Trigonal Hg2Cd6S7Se from first principles

Hg2Cd6S7Se was built from Pb2Cd6S7Se (P3m1; itself made from CdS by substitution) by replacing Pb by Hg.

Structure relaxed by r2SCAN in the program VASP. Also run on that structure: the hybrid HSE06 (VASP).

Computing times, on virtual CPUs of a shared AMD EPYC server
Method | k-points | One run
r2SCAN (VASP) | 7×7×1 | not given
GLLB-SC (GPAW) | 7×7×1 | 2.8 min on 2 CPUs
TASK (GPAW) | 7×7×1 | 11 min on 6 CPUs
r2SCAN0 (VASP) | 4×4×1 | not given
HSE06 (VASP) | 4×4×1 | not given
One run is the wall time to compute the 16-atom cell from scratch, at fixed geometry with those k-points, plus any analysis of its bands, orbitals and charges, which differs between methods.

Spin-orbit coupling is left out of the properties listed below, though the crystal holds Hg. The formation energy's elemental references include the S8 molecule. Optical values are for the mean permittivity over polarisations, from direct transitions, broadened by 0.1 eV or more, and lack excitons, local fields and phonons. They have a k-mesh of their own (10×10×2), which can leave them a few per cent off. For HSE06 they come from the transitions of r2SCAN, all moved by the difference between the direct gaps, which can jump by a few tenths of an eV where that gap changes its k-point or its bands. The onset of absorption is not the band gap. In tests on known crystals, it was typically 23% too low in PBEsol and 8% too low in r2SCAN, but 9% too high with the hybrid HSE06.

Property | r2SCAN | HSE06
Band gap (eV) | 0.71 | 1.29
Formation energy (eV/atom) | −0.639 | n/a
Volume per atom (Å³) | 26.06 | n/a
Onset of strong absorption (10 per μm), in eV | 2.72 | 3.10

In r2SCAN the gap is direct; the valence edge is mainly Se p and S p; the conduction edge is mainly S s, Hg s and Cd s. r2SCAN0 typically makes a semiconductor's gap 0.7 eV too wide. The hybrid r2SCAN0 in the program VASP disagrees on the band gap, giving 2.17 eV. LDA in the program Quantum ESPRESSO disagrees on the band gap, giving 0.09 eV.

At 0 K, the machine-learned potential SevenNet-0 finds no imaginary vibration in a supercell of 64 atoms.

data_Hg2Cd6S7Se
_symmetry_space_group_name_H-M 'P3m1'
_symmetry_Int_Tables_number 156
_cell_length_a 4.199
_cell_length_b 4.199
_cell_length_c 27.316
_cell_angle_alpha 90
_cell_angle_beta 90
_cell_angle_gamma 120
loop_
_atom_site_label
_atom_site_fract_x
_atom_site_fract_y
_atom_site_fract_z
S1 0.3333 0.6667 0.2217
S2 0 0 0.0985
S3 0.3333 0.6667 0.4703
S4 0 0 0.3448
S5 0.3333 0.6667 0.7165
S6 0 0 0.5933
S7 0 0 0.8397
Se1 0.3333 0.6667 0.9689
Cd1 0.3333 0.6667 0.1282
Cd2 0 0 0.0051
Cd3 0 0 0.2512
Cd4 0.3333 0.6667 0.623
Cd5 0 0 0.4997
Cd6 0 0 0.7461
Hg1 0.3333 0.6667 0.3761
Hg2 0.3333 0.6667 0.8709